Relaxed structures: NaBaHgSb

In NaBaHgSb, every Hg atom was replaced by Zn or Cd. Each began in the structure of NaBaHgSb, and the atoms and the lattice relaxed within its symmetry.

NaBaHgSb (F-43m), relaxed in HSE06 (our DFT code):
{"group": "F-43m", "cell": {"a": 8.068}, "sites": [["Ba", "4b", 0, 0, 0.5], ["Hg", "4c", 0.25, 0.25, 0.25], ["Na", "4a", 0, 0, 0], ["Sb", "4d", 0.25, 0.25, 0.75]]}

NaBaHgSb (F-43m), relaxed in PBEsol (our DFT code):
{"group": "F-43m", "cell": {"a": 7.914}, "sites": [["Ba", "4b", 0, 0, 0.5], ["Hg", "4c", 0.25, 0.25, 0.25], ["Na", "4a", 0, 0, 0], ["Sb", "4d", 0.25, 0.25, 0.75]]}

NaBaHgSb (F-43m), relaxed in LDA (GPAW):
{"group": "F-43m", "cell": {"a": 7.816}, "sites": [["Ba", "4b", 0, 0, 0.5], ["Hg", "4c", 0.25, 0.25, 0.25], ["Na", "4a", 0, 0, 0], ["Sb", "4d", 0.25, 0.25, 0.75]]}

NaBaZnSb (F-43m), relaxed in PBEsol (our DFT code):
{"group": "F-43m", "cell": {"a": 7.824}, "sites": [["Ba", "4b", 0, 0, 0.5], ["Na", "4a", 0, 0, 0], ["Sb", "4d", 0.25, 0.25, 0.75], ["Zn", "4c", 0.25, 0.25, 0.25]]}

NaBaZnSb (F-43m), relaxed in r2SCAN (our DFT code):
{"group": "F-43m", "cell": {"a": 7.966}, "sites": [["Ba", "4b", 0, 0, 0.5], ["Na", "4a", 0, 0, 0], ["Sb", "4d", 0.25, 0.25, 0.75], ["Zn", "4c", 0.25, 0.25, 0.25]]}

NaBaZnSb (F-43m), relaxed in LDA (GPAW):
{"group": "F-43m", "cell": {"a": 7.726}, "sites": [["Ba", "4b", 0, 0, 0.5], ["Na", "4a", 0, 0, 0], ["Sb", "4d", 0.25, 0.25, 0.75], ["Zn", "4c", 0.25, 0.25, 0.25]]}

NaBaCdSb (F-43m), relaxed in PBEsol (our DFT code):
{"group": "F-43m", "cell": {"a": 7.937}, "sites": [["Ba", "4b", 0, 0, 0.5], ["Cd", "4c", 0.25, 0.25, 0.25], ["Na", "4a", 0, 0, 0], ["Sb", "4d", 0.25, 0.25, 0.75]]}

NaBaCdSb (F-43m), relaxed in LDA (GPAW):
{"group": "F-43m", "cell": {"a": 7.83}, "sites": [["Ba", "4b", 0, 0, 0.5], ["Cd", "4c", 0.25, 0.25, 0.25], ["Na", "4a", 0, 0, 0], ["Sb", "4d", 0.25, 0.25, 0.75]]}

NaBaZnSb (F-43m), held on the lattice of NaBaHgSb, relaxed in HSE06 (our DFT code):
{"group": "F-43m", "cell": {"a": 8.068}, "sites": [["Ba", "4b", 0, 0, 0.5], ["Na", "4a", 0, 0, 0], ["Sb", "4d", 0.25, 0.25, 0.75], ["Zn", "4c", 0.25, 0.25, 0.25]]}

NaBaZnSb (F-43m), held on the lattice of NaBaHgSb, relaxed in PBEsol (our DFT code):
{"group": "F-43m", "cell": {"a": 7.914}, "sites": [["Ba", "4b", 0, 0, 0.5], ["Na", "4a", 0, 0, 0], ["Sb", "4d", 0.25, 0.25, 0.75], ["Zn", "4c", 0.25, 0.25, 0.25]]}

NaBaZnSb (F-43m), held on the lattice of NaBaHgSb, relaxed in r2SCAN (our DFT code):
{"group": "F-43m", "cell": {"a": 8.056}, "sites": [["Ba", "4b", 0, 0, 0.5], ["Na", "4a", 0, 0, 0], ["Sb", "4d", 0.25, 0.25, 0.75], ["Zn", "4c", 0.25, 0.25, 0.25]]}

NaBaZnSb (F-43m), held on the lattice of NaBaHgSb, relaxed in LDA (GPAW):
{"group": "F-43m", "cell": {"a": 7.816}, "sites": [["Ba", "4b", 0, 0, 0.5], ["Na", "4a", 0, 0, 0], ["Sb", "4d", 0.25, 0.25, 0.75], ["Zn", "4c", 0.25, 0.25, 0.25]]}
